Relaxed structures: Pt3PdSi4

In Pt3PdSi4, one Pd atom in 4 was replaced by Co, Ag or Au. All runs used one cell of 32 atoms, in which the atoms and the lattice relaxed.

Pt3PdSi4 (Pm), relaxed in PBE (VASP):
{"group": "Pm", "cell": {"a": 5.661, "b": 3.586, "c": 6.031, "beta": 90.07}, "sites": [["Pd", "1b", 0.502, 0.5, 0.3056], ["Pt", "1a", 0.4972, 0, 0.6901], ["Pt", "1a", 0.9985, 0, 0.8072], ["Pt", "1b", 0.0027, 0.5, 0.1969], ["Si", "1a", 0.1766, 0, 0.4199], ["Si", "1a", 0.6825, 0, 0.0799], ["Si", "1b", 0.3209, 0.5, 0.9188], ["Si", "1b", 0.8197, 0.5, 0.5817]]}

Co substituting for Pd in Pt3PdSi4 (Pm), 1 in 4, relaxed in PBE (VASP):
32
Lattice="-5.6133 0 -6.0219 5.6039 0 -6.0133 5.6086 -7.1477 0.0043" pbc="T T T"
Pd 2.796 -5.361 -10.196
Pd 2.813 -1.805 -10.196
Si 6.655 -7.103 -9.544
Si 0.983 -3.572 -9.508
Si 4.595 -5.361 -8.532
Si -1.003 -1.782 -8.529
Si 4.605 -1.792 -8.525
Pt 2.782 -7.138 -7.867
Pt 8.4 -7.131 -7.911
Pt 2.782 -3.583 -7.867
Pt -0.009 -3.605 -7.193
Pt 5.574 -3.573 -7.155
Pt -0.034 -0.001 -7.16
Si 7.389 -5.361 -6.507
Si 1.791 -1.776 -6.513
Si 1.896 -5.361 -6.389
Si -1.791 -3.579 -5.553
Si 3.769 -7.071 -5.469
Si 9.427 -7.142 -5.544
Si 3.769 -3.65 -5.469
Pt 0.019 -5.361 -4.839
Pt 5.592 -5.361 -4.824
Pt 0.012 -1.81 -4.823
Pt 5.621 -1.764 -4.819
Co 2.81 -5.361 -4.202
Pd 2.817 -1.769 -4.178
Si 1.051 -3.618 -3.531
Si 0.987 -0.002 -3.49
Si 4.509 -5.361 -2.587
Pt 2.796 -3.591 -1.898
Pt 5.605 -7.116 -1.171
Si 1.796 -1.798 -0.495

Ag substituting for Pd in Pt3PdSi4 (Pm), 1 in 4, relaxed in PBE (VASP):
32
Lattice="-5.6492 0 -6.018 5.6731 0 -6.0405 5.6611 -7.2352 -0.0112" pbc="T T T"
Pd 2.868 -5.426 -10.228
Pd 2.859 -1.788 -10.222
Si 1.015 -3.619 -9.539
Si 0.976 -0.038 -9.517
Si 4.658 -5.426 -8.563
Si 4.65 -1.802 -8.556
Si -1.011 -1.815 -8.545
Pt 8.484 -7.232 -7.897
Pt 2.833 -3.607 -7.926
Pt -2.828 -0.011 -7.914
Pt 5.677 -7.231 -7.21
Pt 0.012 -3.601 -7.178
Pt 5.677 -3.621 -7.21
Si 1.8 -5.426 -6.584
Si 7.492 -5.426 -6.528
Si 1.835 -1.81 -6.527
Si 3.894 -3.578 -5.592
Si -1.768 -0.04 -5.581
Si -1.784 -3.611 -5.53
Si 3.878 -0.006 -5.541
Pt 0.026 -1.797 -4.852
Pt 5.687 -1.82 -4.863
Pt 0.045 -5.426 -4.831
Pt 5.673 -5.426 -4.842
Pd 2.847 -1.83 -4.192
Ag 2.835 -5.426 -4.15
Si 6.664 -7.234 -3.521
Si 0.965 -3.58 -3.487
Si 4.706 -5.426 -2.475
Pt 2.811 -3.621 -1.857
Pt 0 -0.017 -1.148
Si 1.824 -1.807 -0.498

Au substituting for Pd in Pt3PdSi4 (Pm), 1 in 4, relaxed in PBE (VASP):
32
Lattice="-5.6577 0 -6.0006 5.678 0 -6.0197 5.6679 -7.2549 -0.0095" pbc="T T T"
Pd 2.876 -5.441 -10.175
Pd 2.858 -1.837 -10.181
Si 1.018 -3.629 -9.509
Si 0.978 -0.03 -9.494
Si 4.668 -5.441 -8.52
Si -1.014 -1.811 -8.514
Si 4.654 -1.816 -8.523
Pt 2.828 -7.253 -7.871
Pt 2.828 -3.63 -7.871
Pt 2.82 -0.012 -7.873
Pt 5.677 -7.248 -7.182
Pt -0.003 -3.61 -7.161
Pt 5.677 -3.634 -7.182
Si 1.776 -5.441 -6.565
Si 7.518 -5.441 -6.517
Si 1.833 -1.815 -6.507
Si 3.891 -3.565 -5.554
Si 9.544 -7.248 -5.534
Si -1.792 -3.635 -5.515
Si -1.777 -0.062 -5.544
Pt 0.018 -5.441 -4.825
Pt 5.731 -5.441 -4.84
Pt 0.024 -1.799 -4.834
Pt 5.692 -1.828 -4.844
Au 2.87 -5.441 -4.181
Pd 2.848 -1.79 -4.171
Si 6.675 -7.253 -3.509
Si 0.968 -3.597 -3.484
Si 4.707 -5.441 -2.483
Pt 2.809 -3.615 -1.863
Pt -0.014 -0.018 -1.151
Si 1.823 -1.813 -0.497
